Relaxed structures: SrAuP

One point defect at a time was put into SrAuP: P vacancy; Au-on-P antisite; Sr vacancy (next to 4 Au and 8 P). The perfect cell has 24 atoms. Its lattice was held, and the atoms relaxed.

SrAuP (Pmmm), relaxed in PBEsol (VASP):
{"group": "Pmmm", "cell": {"a": 4.263, "b": 4.3, "c": 7.4}, "sites": [["Au", "2r", 0, 0.5, 0.3175], ["P", "2t", 0.5, 0.5, 0.1543], ["Sr", "1a", 0, 0, 0], ["Sr", "1d", 0.5, 0, 0.5]]}

A neutral P vacancy in SrAuP (Pmmm), 24-atom cell, relaxed in r2SCAN (VASP):
{"group": "Fmm2", "cell": {"a": 8.691, "b": 17.195, "c": 14.966}, "sites": [["Au", "8c", 0, 0.1218, 0.7864], ["Au", "8c", 0, 0.1228, 0.2812], ["Au", "8c", 0, 0.1255, 0.9679], ["Au", "8c", 0, 0.1359, 0.4601], ["P", "4a", 0, 0, 0.0493], ["P", "4a", 0, 0, 0.2009], ["P", "4a", 0, 0, 0.6951], ["P", "8c", 0, 0.2491, 0.7086], ["P", "8c", 0, 0.2495, 0.056], ["Sr", "8b", 0.25, 0.25, 0.3729], ["Sr", "8d", 0.2451, 0, 0.8694], ["Sr", "16e", 0.2448, 0.1251, 0.6254]]}

A neutral P vacancy in SrAuP (Pmmm), 24-atom cell, relaxed in PBEsol (VASP):
{"group": "Fmm2", "cell": {"a": 8.6, "b": 17.052, "c": 14.8}, "sites": [["Au", "8c", 0, 0.1218, 0.7861], ["Au", "8c", 0, 0.1229, 0.2807], ["Au", "8c", 0, 0.1256, 0.9684], ["Au", "8c", 0, 0.1348, 0.4604], ["P", "4a", 0, 0, 0.0479], ["P", "4a", 0, 0, 0.2007], ["P", "4a", 0, 0, 0.6959], ["P", "8c", 0, 0.2491, 0.709], ["P", "8c", 0, 0.2495, 0.055], ["Sr", "8b", 0.25, 0.25, 0.3736], ["Sr", "8d", 0.2467, 0, 0.8702], ["Sr", "16e", 0.2445, 0.125, 0.6251]]}

A neutral Au-on-P antisite in SrAuP (Pmmm), 24-atom cell, relaxed in r2SCAN (VASP):
{"group": "Fmm2", "cell": {"a": 8.691, "b": 17.195, "c": 14.966}, "sites": [["Au", "4a", 0, 0, 0.5522], ["Au", "8c", 0, 0.1235, 0.2793], ["Au", "8c", 0, 0.1241, 0.968], ["Au", "8c", 0, 0.1259, 0.7867], ["Au", "8c", 0, 0.1353, 0.4583], ["P", "4a", 0, 0, 0.0496], ["P", "4a", 0, 0, 0.1993], ["P", "4a", 0, 0, 0.7114], ["P", "8c", 0, 0.2487, 0.7044], ["P", "8c", 0, 0.2499, 0.5503], ["Sr", "8b", 0.25, 0.25, 0.3728], ["Sr", "8d", 0.2466, 0, 0.3736], ["Sr", "16e", 0.2477, 0.1277, 0.6251]]}

A neutral Au-on-P antisite in SrAuP (Pmmm), 24-atom cell, relaxed in PBEsol (VASP):
{"group": "Fmm2", "cell": {"a": 8.6, "b": 17.052, "c": 14.8}, "sites": [["Au", "4a", 0, 0, 0.5523], ["Au", "8c", 0, 0.1235, 0.2789], ["Au", "8c", 0, 0.1243, 0.9685], ["Au", "8c", 0, 0.1258, 0.7865], ["Au", "8c", 0, 0.1351, 0.4585], ["P", "4a", 0, 0, 0.0484], ["P", "4a", 0, 0, 0.1995], ["P", "4a", 0, 0, 0.7119], ["P", "8c", 0, 0.249, 0.7051], ["P", "8c", 0, 0.2497, 0.0498], ["Sr", "8b", 0.25, 0.25, 0.3729], ["Sr", "8d", 0.2462, 0, 0.3738], ["Sr", "16e", 0.2473, 0.1279, 0.625]]}

A neutral Sr vacancy (next to 4 Au and 8 P) in SrAuP (Pmmm), 24-atom cell, relaxed in r2SCAN (VASP):
{"group": "Fmmm", "cell": {"a": 8.691, "b": 14.966, "c": 17.195}, "sites": [["Au", "16k", 0.25, 0.159, 0.25], ["Au", "16o", 0.2483, 0.1574, 0], ["P", "32p", 0.247, 0.0749, 0.375], ["Sr", "4b", 0, 0, 0.5], ["Sr", "8i", 0, 0, 0.2458], ["Sr", "16m", 0, 0.2483, 0.1234]]}

A neutral Sr vacancy (next to 4 Au and 8 P) in SrAuP (Pmmm), 24-atom cell, relaxed in PBEsol (VASP):
{"group": "Fmmm", "cell": {"a": 8.6, "b": 14.8, "c": 17.052}, "sites": [["Au", "16k", 0.25, 0.1585, 0.25], ["Au", "16o", 0.2478, 0.157, 0], ["P", "32p", 0.247, 0.0759, 0.3751], ["Sr", "4b", 0, 0, 0.5], ["Sr", "8i", 0, 0, 0.246], ["Sr", "16m", 0, 0.2488, 0.1237]]}
